Cubic AuCo4GaS8 from first principles

The starting structure is that of NiCo2S4 (Fd-3m), with Ni replaced by equal parts of Au and Ga in one ordered arrangement.

How was it computed?
We optimised the atoms and lattice with plane-wave PBE in VASP, keeping the symmetry. We then ran the hybrid B3LYP (VASP) and r2SCAN (GPAW) on the result. For comparison we relaxed it with the machine-learned potential PET-OMat-S.

Computing times, on virtual CPUs of a shared server
Method | k-points | One run
PBE (VASP) | 4×4×4 | not given
r2SCAN (GPAW) | 4×4×4 | 6.8 min on 4 CPUs
B3LYP (VASP) | 2×2×2 | not given
PET-OMat-S | n/a | under 1 s on 1 CPU
One run is the wall time to compute the 14-atom cell from scratch, at fixed geometry with those k-points, plus any analysis of its bands, orbitals and charges, which differs between methods.

The B3LYP k-mesh misses a band edge, which was reached by a step of 0.12 eV along the PBE bands. The properties listed below are for a state with no moment on Co. The formation energy's elemental references include the S8 molecule. In PBE, the conduction edge lies off the points of symmetry and was only roughly located, which at times puts the electron mass 10% or more off. In PBE, the valence edge lies off the points of symmetry and was only roughly located, which at times puts the hole mass 10% or more off.

What does the calculation predict?
Band gap (eV): PBE gives 0.50, B3LYP gives 1.86, r2SCAN gives 0.91
Formation energy (eV/atom): PBE gives −0.428, PET-OMat-S gives −0.436
Volume per atom (Å³): PBE gives 16.27, PET-OMat-S gives 16.31
Bulk modulus (GPa): PBE gives 109, PET-OMat-S gives 108
Harmonic-mean electron mass (m_e): PBE gives 0.483
Harmonic-mean hole mass (m_e): PBE gives 2.56
Shear modulus (GPa): PBE gives 50, PET-OMat-S gives 53

In PBE the gap is indirect; the valence edge is mainly Co d and S p; the conduction edge is mainly Co d.

What is known of its stability?
At 0 K, PBE finds no imaginary vibration at the zone centre.

Where are the atoms?
Cubic, F-43m (No. 216), with a = 9.694 Å
S 16e (0.106, 0.106, 0.394), 16e (0.140, 0.140, 0.860)
Co 16e (0.122, 0.122, 0.622)
Ga 4a (0, 0, 0)
Au 4c (1/4, 1/4, 1/4)

Ga has 4 S at 2.35 Å; Co has 6 S at 2.22 to 2.32 Å; Au has 4 S at 2.42 Å.